Relaxed structures: Al2BP2As

In Al2BP2As, one Al atom in 16 (site 4 of 4) was replaced by Si, Sn or Pb. All runs used one cell of 48 atoms, in which the atoms and the lattice relaxed.

Al2BP2As (P3m1), relaxed in r2SCAN:
{"group": "P3m1", "cell": {"a": 3.708, "c": 18.513}, "sites": [["Al", "1a", 0, 0, 0.3168], ["Al", "1b", "1/3", "2/3", 0.6756], ["Al", "1c", "2/3", "1/3", 0.0013], ["Al", "1c", "2/3", "1/3", 0.5011], ["As", "1a", 0, 0, 0.7286], ["As", "1c", "2/3", "1/3", 0.3701], ["B", "1a", 0, 0, 0.8407], ["B", "1b", "1/3", "2/3", 0.1557], ["P", "1a", 0, 0, 0.189], ["P", "1b", "1/3", "2/3", 0.0492], ["P", "1b", "1/3", "2/3", 0.5486], ["P", "1c", "2/3", "1/3", 0.8733]]}

Al2BP2As (P3m1), relaxed in PBEsol:
{"group": "P3m1", "cell": {"a": 3.687, "c": 18.529}, "sites": [["Al", "1a", 0, 0, 0.4992], ["Al", "1a", 0, 0, 0.9991], ["Al", "1b", "1/3", "2/3", 0.6844], ["Al", "1c", "2/3", "1/3", 0.3243], ["As", "1a", 0, 0, 0.6299], ["As", "1b", "1/3", "2/3", 0.27], ["B", "1b", "1/3", "2/3", 0.1585], ["B", "1c", "2/3", "1/3", 0.8443], ["P", "1a", 0, 0, 0.1269], ["P", "1b", "1/3", "2/3", 0.8121], ["P", "1c", "2/3", "1/3", 0.4509], ["P", "1c", "2/3", "1/3", 0.9503]]}

Al2BP2As (P3m1), relaxed in r2SCAN+rVV10:
{"group": "P3m1", "cell": {"a": 3.699, "c": 18.495}, "sites": [["Al", "1a", 0, 0, 0.499], ["Al", "1a", 0, 0, 0.9988], ["Al", "1b", "1/3", "2/3", 0.6834], ["Al", "1c", "2/3", "1/3", 0.3245], ["As", "1a", 0, 0, 0.6299], ["As", "1b", "1/3", "2/3", 0.2712], ["B", "1b", "1/3", "2/3", 0.1592], ["B", "1c", "2/3", "1/3", 0.8442], ["P", "1a", 0, 0, 0.1267], ["P", "1b", "1/3", "2/3", 0.811], ["P", "1c", "2/3", "1/3", 0.4513], ["P", "1c", "2/3", "1/3", 0.9508]]}

Al2BP2As (P3m1), relaxed in HSE06:
{"group": "P3m1", "cell": {"a": 3.695, "c": 18.537}, "sites": [["Al", "1a", 0, 0, 0.499], ["Al", "1a", 0, 0, 0.9989], ["Al", "1b", "1/3", "2/3", 0.6839], ["Al", "1c", "2/3", "1/3", 0.3243], ["As", "1a", 0, 0, 0.6299], ["As", "1b", "1/3", "2/3", 0.2706], ["B", "1b", "1/3", "2/3", 0.1589], ["B", "1c", "2/3", "1/3", 0.8444], ["P", "1a", 0, 0, 0.1268], ["P", "1b", "1/3", "2/3", 0.8116], ["P", "1c", "2/3", "1/3", 0.4511], ["P", "1c", "2/3", "1/3", 0.9506]]}

Si substituting for Al (site 4 of 4) in Al2BP2As (P3m1), 1 in 16, relaxed in r2SCAN:
{"group": "P3m1", "cell": {"a": 7.406, "c": 18.454}, "sites": [["Al", "1b", "1/3", "2/3", 0.6821], ["Al", "1c", "2/3", "1/3", 0.0007], ["Al", "1c", "2/3", "1/3", 0.5001], ["Al", "3d", 0.0061, 0.503, 0.3261], ["Al", "3d", 0.1661, 0.3322, 0.9988], ["Al", "3d", 0.1662, 0.3325, 0.4979], ["Al", "3d", 0.3333, 0.1666, 0.6836], ["As", "1b", "1/3", "2/3", 0.2696], ["As", "1c", "2/3", "1/3", 0.6304], ["As", "3d", 0.1657, 0.3314, 0.6289], ["As", "3d", 0.3317, 0.1658, 0.2721], ["B", "1a", 0, 0, 0.8443], ["B", "1b", "1/3", "2/3", 0.1573], ["B", "3d", 0.324, 0.162, 0.1583], ["B", "3d", 0.5004, 0.0009, 0.8447], ["P", "1a", 0, 0, 0.445], ["P", "1a", 0, 0, 0.9507], ["P", "1b", "1/3", "2/3", 0.8109], ["P", "1c", "2/3", "1/3", 0.13], ["P", "3d", 0.1643, 0.3287, 0.127], ["P", "3d", 0.3337, 0.1669, 0.8114], ["P", "3d", 0.5003, 0.0006, 0.9517], ["P", "3d", 0.5004, 0.0007, 0.4518], ["Si", "1a", 0, 0, 0.3218]]}

Si substituting for Al (site 4 of 4) in Al2BP2As (P3m1), 1 in 16, relaxed in PBEsol:
{"group": "P3m1", "cell": {"a": 7.361, "c": 18.475}, "sites": [["Al", "1b", "1/3", "2/3", 0.6831], ["Al", "1c", "2/3", "1/3", 0.001], ["Al", "1c", "2/3", "1/3", 0.5008], ["Al", "3d", 0.0067, 0.5034, 0.3264], ["Al", "3d", 0.1656, 0.3312, 0.4982], ["Al", "3d", 0.1662, 0.3324, 0.9993], ["Al", "3d", 0.3328, 0.1664, 0.685], ["As", "1b", "1/3", "2/3", 0.2681], ["As", "1c", "2/3", "1/3", 0.6308], ["As", "3d", 0.1655, 0.3311, 0.6288], ["As", "3d", 0.3334, 0.1667, 0.2708], ["B", "1a", 0, 0, 0.8443], ["B", "1b", "1/3", "2/3", 0.1563], ["B", "3d", 0.3258, 0.1629, 0.1576], ["B", "3d", 0.5003, 0.0007, 0.8446], ["P", "1a", 0, 0, 0.4435], ["P", "1a", 0, 0, 0.9502], ["P", "1b", "1/3", "2/3", 0.8118], ["P", "1c", "2/3", "1/3", 0.1302], ["P", "3d", 0.1649, 0.3297, 0.1272], ["P", "3d", 0.3334, 0.1667, 0.8125], ["P", "3d", 0.5002, 0.0005, 0.9511], ["P", "3d", 0.5004, 0.0008, 0.4517], ["Si", "1a", 0, 0, 0.3205]]}

Sn substituting for Al (site 4 of 4) in Al2BP2As (P3m1), 1 in 16, relaxed in r2SCAN:
{"group": "P3m1", "cell": {"a": 7.439, "c": 18.566}, "sites": [["Al", "1b", "1/3", "2/3", 0.6853], ["Al", "1c", "2/3", "1/3", 0.4997], ["Al", "1c", "2/3", "1/3", 0.9975], ["Al", "3d", 0.0063, 0.5032, 0.3252], ["Al", "3d", 0.1664, 0.3327, 0.9978], ["Al", "3d", 0.1705, 0.3409, 0.5017], ["Al", "3d", 0.3344, 0.1672, 0.684], ["As", "1b", "1/3", "2/3", 0.269], ["As", "1c", "2/3", "1/3", 0.63], ["As", "3d", 0.1672, 0.3343, 0.6316], ["As", "3d", 0.3517, 0.1758, 0.2677], ["B", "1a", 0, 0, 0.8443], ["B", "1b", "1/3", "2/3", 0.1567], ["B", "3d", 0.3302, 0.1651, 0.1554], ["B", "3d", 0.5003, 0.0005, 0.8447], ["P", "1a", 0, 0, 0.4609], ["P", "1a", 0, 0, 0.9504], ["P", "1b", "1/3", "2/3", 0.8121], ["P", "1c", "2/3", "1/3", 0.1252], ["P", "3d", 0.0001, 0.5001, 0.9509], ["P", "3d", 0.1658, 0.3317, 0.1256], ["P", "3d", 0.334, 0.167, 0.8114], ["P", "3d", 0.5003, 0.0006, 0.4513], ["Sn", "1a", 0, 0, 0.3268]]}

Sn substituting for Al (site 4 of 4) in Al2BP2As (P3m1), 1 in 16, relaxed in PBEsol:
{"group": "P3m1", "cell": {"a": 7.392, "c": 18.585}, "sites": [["Al", "1b", "1/3", "2/3", 0.6866], ["Al", "1c", "2/3", "1/3", 0.5], ["Al", "1c", "2/3", "1/3", 0.9981], ["Al", "3d", 0.0072, 0.5036, 0.3252], ["Al", "3d", 0.1663, 0.3325, 0.9982], ["Al", "3d", 0.1707, 0.3415, 0.502], ["Al", "3d", 0.3345, 0.1673, 0.6853], ["As", "1b", "1/3", "2/3", 0.2671], ["As", "1c", "2/3", "1/3", 0.6299], ["As", "3d", 0.1672, 0.3344, 0.6317], ["As", "3d", 0.3527, 0.1764, 0.2665], ["B", "1a", 0, 0, 0.844], ["B", "1b", "1/3", "2/3", 0.1556], ["B", "3d", 0.3296, 0.1648, 0.1547], ["B", "3d", 0.5002, 0.0004, 0.8447], ["P", "1a", 0, 0, 0.4606], ["P", "1a", 0, 0, 0.9497], ["P", "1b", "1/3", "2/3", 0.8133], ["P", "1c", "2/3", "1/3", 0.1257], ["P", "3d", 0.0001, 0.5, 0.9504], ["P", "3d", 0.1656, 0.3312, 0.1257], ["P", "3d", 0.3339, 0.1669, 0.8125], ["P", "3d", 0.5004, 0.0008, 0.4508], ["Sn", "1a", 0, 0, 0.3268]]}

Sn substituting for Al (site 4 of 4) in Al2BP2As (P3m1), 1 in 16, relaxed in HSE06:
{"group": "P3m1", "cell": {"a": 7.408, "c": 18.585}, "sites": [["Al", "1b", "1/3", "2/3", 0.6859], ["Al", "1c", "2/3", "1/3", 0.4997], ["Al", "1c", "2/3", "1/3", 0.9981], ["Al", "3d", 0.006, 0.503, 0.3251], ["Al", "3d", 0.1664, 0.3327, 0.9982], ["Al", "3d", 0.1705, 0.3409, 0.5015], ["Al", "3d", 0.3342, 0.1671, 0.6849], ["As", "1b", "1/3", "2/3", 0.2682], ["As", "1c", "2/3", "1/3", 0.6301], ["As", "3d", 0.1671, 0.3342, 0.6315], ["As", "3d", 0.3517, 0.1759, 0.2671], ["B", "1a", 0, 0, 0.8442], ["B", "1b", "1/3", "2/3", 0.1562], ["B", "3d", 0, 0.5, 0.8448], ["B", "3d", 0.3295, 0.1648, 0.1551], ["P", "1a", 0, 0, 0.4597], ["P", "1a", 0, 0, 0.9502], ["P", "1b", "1/3", "2/3", 0.8127], ["P", "1c", "2/3", "1/3", 0.1256], ["P", "3d", 0.0001, 0.5001, 0.9507], ["P", "3d", 0.1657, 0.3313, 0.1258], ["P", "3d", 0.3336, 0.1668, 0.8121], ["P", "3d", 0.5005, 0.0009, 0.451], ["Sn", "1a", 0, 0, 0.3259]]}

Pb substituting for Al (site 4 of 4) in Al2BP2As (P3m1), 1 in 16, relaxed in r2SCAN:
{"group": "P3m1", "cell": {"a": 7.458, "c": 18.59}, "sites": [["Al", "1b", "1/3", "2/3", 0.6867], ["Al", "1c", "2/3", "1/3", 0.4997], ["Al", "1c", "2/3", "1/3", 0.9956], ["Al", "3d", 0.0064, 0.5032, 0.3247], ["Al", "3d", 0.1664, 0.3329, 0.9975], ["Al", "3d", 0.1712, 0.3425, 0.5028], ["Al", "3d", 0.3345, 0.1672, 0.6843], ["As", "1b", "1/3", "2/3", 0.2689], ["As", "1c", "2/3", "1/3", 0.6301], ["As", "3d", 0.1678, 0.3357, 0.6326], ["As", "3d", 0.3603, 0.1801, 0.2662], ["B", "1a", 0, 0, 0.8441], ["B", "1b", "1/3", "2/3", 0.1565], ["B", "3d", 0.0019, 0.501, 0.8445], ["B", "3d", 0.3362, 0.1681, 0.1544], ["P", "1a", 0, 0, 0.4669], ["P", "1a", 0, 0, 0.9504], ["P", "1b", "1/3", "2/3", 0.8127], ["P", "1c", "2/3", "1/3", 0.1229], ["P", "3d", 0.001, 0.5005, 0.9505], ["P", "3d", 0.1676, 0.3352, 0.1254], ["P", "3d", 0.3326, 0.1663, 0.8115], ["P", "3d", 0.5002, 0.0003, 0.4513], ["Pb", "1a", 0, 0, 0.3281]]}

Pb substituting for Al (site 4 of 4) in Al2BP2As (P3m1), 1 in 16, relaxed in PBEsol:
{"group": "P3m1", "cell": {"a": 7.404, "c": 18.618}, "sites": [["Al", "1b", "1/3", "2/3", 0.6879], ["Al", "1c", "2/3", "1/3", 0.4997], ["Al", "1c", "2/3", "1/3", 0.9965], ["Al", "3d", 0.0073, 0.5036, 0.3247], ["Al", "3d", 0.1663, 0.3326, 0.9979], ["Al", "3d", 0.172, 0.344, 0.5031], ["Al", "3d", 0.3348, 0.1674, 0.6854], ["As", "1b", "1/3", "2/3", 0.2669], ["As", "1c", "2/3", "1/3", 0.6297], ["As", "3d", 0.1678, 0.3357, 0.6326], ["As", "3d", 0.3606, 0.1803, 0.265], ["B", "1a", 0, 0, 0.844], ["B", "1b", "1/3", "2/3", 0.1553], ["B", "3d", 0.0013, 0.5006, 0.8446], ["B", "3d", 0.3338, 0.1669, 0.1538], ["P", "1a", 0, 0, 0.467], ["P", "1a", 0, 0, 0.9496], ["P", "1b", "1/3", "2/3", 0.8138], ["P", "1c", "2/3", "1/3", 0.1235], ["P", "3d", 0.0008, 0.5004, 0.95], ["P", "3d", 0.167, 0.3339, 0.1254], ["P", "3d", 0.3331, 0.1665, 0.8125], ["P", "3d", 0.5003, 0.0006, 0.4506], ["Pb", "1a", 0, 0, 0.3289]]}

Pb substituting for Al (site 4 of 4) in Al2BP2As (P3m1), 1 in 16, relaxed in r2SCAN+rVV10:
{"group": "P3m1", "cell": {"a": 7.436, "c": 18.572}, "sites": [["Al", "1b", "1/3", "2/3", 0.6868], ["Al", "1c", "2/3", "1/3", 0.4997], ["Al", "1c", "2/3", "1/3", 0.9959], ["Al", "3d", 0.0063, 0.5032, 0.3247], ["Al", "3d", 0.1664, 0.3328, 0.9977], ["Al", "3d", 0.1715, 0.343, 0.5029], ["Al", "3d", 0.3345, 0.1673, 0.6844], ["As", "1b", "1/3", "2/3", 0.2687], ["As", "1c", "2/3", "1/3", 0.6299], ["As", "3d", 0.1678, 0.3356, 0.6325], ["As", "3d", 0.36, 0.18, 0.2661], ["B", "1a", 0, 0, 0.844], ["B", "1b", "1/3", "2/3", 0.1564], ["B", "3d", 0.0018, 0.5009, 0.8445], ["B", "3d", 0.3354, 0.1677, 0.1543], ["P", "1a", 0, 0, 0.4669], ["P", "1a", 0, 0, 0.9503], ["P", "1b", "1/3", "2/3", 0.8128], ["P", "1c", "2/3", "1/3", 0.1231], ["P", "3d", 0.0009, 0.5005, 0.9505], ["P", "3d", 0.1674, 0.3348, 0.1254], ["P", "3d", 0.3327, 0.1664, 0.8116], ["P", "3d", 0.5002, 0.0005, 0.4511], ["Pb", "1a", 0, 0, 0.3284]]}

Pb substituting for Al (site 4 of 4) in Al2BP2As (P3m1), 1 in 16, relaxed in HSE06:
{"group": "P3m1", "cell": {"a": 7.402, "c": 18.721}, "sites": [["Al", "1b", "1/3", "2/3", 0.6887], ["Al", "1c", "2/3", "1/3", 0.4982], ["Al", "1c", "2/3", "1/3", 0.9961], ["Al", "3d", 0.0032, 0.5016, 0.3238], ["Al", "3d", 0.1669, 0.3337, 0.9975], ["Al", "3d", 0.1732, 0.3464, 0.5039], ["Al", "3d", 0.3348, 0.1674, 0.6844], ["As", "1b", "1/3", "2/3", 0.2683], ["As", "1c", "2/3", "1/3", 0.6288], ["As", "3d", 0.1689, 0.3379, 0.6331], ["As", "3d", 0.3552, 0.1776, 0.265], ["B", "1a", 0, 0, 0.844], ["B", "1b", "1/3", "2/3", 0.1562], ["B", "3d", 0.0001, 0.5001, 0.8445], ["B", "3d", 0.3335, 0.1668, 0.1548], ["P", "1a", 0, 0, 0.4737], ["P", "1a", 0, 0, 0.9496], ["P", "1b", "1/3", "2/3", 0.8135], ["P", "1c", "2/3", "1/3", 0.1223], ["P", "3d", 0, 0.5, 0.9496], ["P", "3d", 0.0001, 0.5001, 0.4498], ["P", "3d", 0.1669, 0.3338, 0.1247], ["P", "3d", 0.3338, 0.1669, 0.8114], ["Pb", "1a", 0, 0, 0.3331]]}
